Relaxed structures: SbBiN2O

Shear strain was applied to SbBiN2O between [010] and [001]. The strain is the decrease of the right angle between them, in hundredths of a radian. Indices refer to the conventional cell of the ordered crystal (Cc). Only the atoms relaxed in the strained cells.

SbBiN2O (Cc), relaxed in PBEsol (VASP):
{"group": "Cc", "cell": {"a": 10.773, "b": 5.784, "c": 5.839, "beta": 119.04}, "sites": [["Bi", "4a", 0.178, 0.2477, 0.767], ["N", "4a", 0.2026, 0.0906, 0.137], ["N", "4a", 0.2731, 0.4792, 0.5911], ["O", "4a", 0.4587, 0.1925, 0.1027], ["Sb", "4a", 0.3876, 0.2694, 0.395]]}

SbBiN2O (Cc), relaxed in r2SCAN (VASP):
{"group": "Cc", "cell": {"a": 10.928, "b": 5.828, "c": 5.825, "beta": 117.43}, "sites": [["Bi", "4a", 0.3237, 0.2563, 0.7296], ["N", "4a", 0.233, 0.0219, 0.9126], ["N", "4a", 0.2883, 0.413, 0.3563], ["O", "4a", 0.0374, 0.2769, 0.3951], ["Sb", "4a", 0.1176, 0.2197, 0.1137]]}

SbBiN2O (Cc), relaxed in LDA (CP2K):
{"group": "Cc", "cell": {"a": 10.712, "b": 5.755, "c": 5.826, "beta": 120.07}, "sites": [["Bi", "4a", 0.1774, 0.2492, 0.7629], ["N", "4a", 0.1982, 0.0944, 0.1341], ["N", "4a", 0.2773, 0.4779, 0.5931], ["O", "4a", 0.4565, 0.1766, 0.0985], ["Sb", "4a", 0.3905, 0.2654, 0.4041]]}

SbBiN2O (Cc), +1.8% shear strain between [010] and [001], relaxed in PBEsol (VASP):
10
Lattice="2.9154 2.6414 -4.709 -2.8683 2.5893 -4.709 0.0525 5.8383 0.0002" pbc="T T T"
N 0.568 4.973 -7.5
N -0.453 7.888 -7.524
Sb -1.492 8.44 -5.787
Sb 1.593 5.501 -5.748
O 1.158 3.458 -5.081
O -1.032 6.318 -5.114
Bi -1.411 6.145 -3.056
Bi 1.48 3.26 -3.01
N 0.137 1.71 -2.153
N -0.076 4.649 -2.117

SbBiN2O (Cc), +1.8% shear strain between [010] and [001], relaxed in r2SCAN (VASP):
10
Lattice="2.9376 2.5882 -4.8269 -2.8902 2.5363 -4.8274 0.0529 5.8203 0.056" pbc="T T T"
N 0.553 4.88 -7.593
N -0.437 7.784 -7.586
Sb 1.676 5.412 -5.929
Sb -1.563 8.329 -5.926
O 1.343 3.388 -5.17
O -1.229 6.245 -5.165
Bi 1.515 3.25 -3.093
Bi -1.446 6.124 -3.099
N 0.145 1.696 -2.258
N -0.083 4.621 -2.201

SbBiN2O (Cc), +1.8% shear strain between [010] and [001], relaxed in LDA (CP2K):
10
Lattice="2.9014 2.6732 -4.6545 -2.8545 2.6213 -4.6541 0.0523 5.8263 -0.0461" pbc="T T T"
N 0.588 5.03 -7.461
N -0.473 7.936 -7.507
Sb 1.561 5.574 -5.672
Sb -1.463 8.504 -5.735
O 1.063 3.485 -5.052
O -0.938 6.326 -5.098
Bi -1.397 6.136 -3.056
Bi 1.464 3.255 -2.995
N 0.145 1.715 -2.095
N -0.082 4.646 -2.08

SbBiN2O (Cc), +3.6% shear strain between [010] and [001], relaxed in PBEsol (VASP):
10
Lattice="2.9389 2.6674 -4.709 -2.8448 2.5633 -4.709 0.1051 5.8383 0.0002" pbc="T T T"
N 0.61 4.974 -7.49
N -0.384 7.885 -7.542
Sb -1.42 8.455 -5.81
Sb 1.622 5.494 -5.728
O 1.193 3.485 -5.065
O -0.94 6.277 -5.128
Bi -1.362 6.126 -3.077
Bi 1.499 3.276 -2.988
N 0.153 1.704 -2.165
N -0.028 4.665 -2.097

SbBiN2O (Cc), +3.6% shear strain between [010] and [001], relaxed in r2SCAN (VASP):
10
Lattice="2.9613 2.6141 -4.8266 -2.8664 2.5104 -4.8276 0.1059 5.8203 0.056" pbc="T T T"
N 0.597 4.883 -7.589
N -0.365 7.781 -7.601
Sb 1.71 5.408 -5.916
Sb -1.484 8.335 -5.94
O 1.372 3.412 -5.156
O -1.144 6.216 -5.177
Bi 1.534 3.266 -3.076
Bi -1.396 6.104 -3.117
N 0.161 1.692 -2.267
N -0.036 4.634 -2.18

SbBiN2O (Cc), +3.6% shear strain between [010] and [001], relaxed in LDA (CP2K):
10
Lattice="2.9248 2.6992 -4.6547 -2.8311 2.5953 -4.6539 0.1046 5.8263 -0.0461" pbc="T T T"
N 0.635 5.036 -7.455
N -0.401 7.931 -7.52
Sb -1.395 8.518 -5.757
Sb 1.588 5.57 -5.652
O -0.856 6.275 -5.107
O 1.109 3.516 -5.039
Bi -1.349 6.119 -3.075
Bi 1.483 3.27 -2.975
N 0.158 1.711 -2.112
N -0.034 4.66 -2.057

SbBiN2O (Cc), +5.4% shear strain between [010] and [001], relaxed in PBEsol (VASP):
10
Lattice="2.9625 2.6934 -4.709 -2.8212 2.5373 -4.709 0.1576 5.8383 0.0002" pbc="T T T"
N -0.314 7.887 -7.567
N 0.654 4.978 -7.489
Sb -1.349 8.486 -5.841
Sb 1.63 5.491 -5.702
O -0.821 6.198 -5.141
O 1.223 3.511 -5.041
Bi -1.31 6.106 -3.107
Bi 1.515 3.295 -2.957
N 0.164 1.704 -2.18
N 0.021 4.685 -2.064

SbBiN2O (Cc), +5.4% shear strain between [010] and [001], relaxed in r2SCAN (VASP):
10
Lattice="2.985 2.6401 -4.8264 -2.8427 2.4844 -4.8279 0.1588 5.8203 0.056" pbc="T T T"
N 0.642 4.884 -7.587
N -0.293 7.779 -7.62
Sb -1.405 8.343 -5.956
Sb 1.737 5.404 -5.901
O -1.047 6.178 -5.189
O 1.395 3.437 -5.143
Bi 1.551 3.282 -3.057
Bi -1.344 6.082 -3.137
N 0.175 1.691 -2.275
N 0.013 4.65 -2.156

SbBiN2O (Cc), +5.4% shear strain between [010] and [001], relaxed in LDA (CP2K):
10
Lattice="2.9482 2.7252 -4.6549 -2.8077 2.5693 -4.6537 0.1569 5.8263 -0.0461" pbc="T T T"
N 0.678 5.043 -7.45
N -0.33 7.927 -7.536
Sb -1.324 8.532 -5.778
Sb 1.614 5.571 -5.633
O -0.769 6.213 -5.111
O 1.149 3.542 -5.03
Bi -1.302 6.102 -3.088
Bi 1.501 3.286 -2.959
N 0.174 1.712 -2.128
N 0.015 4.678 -2.036
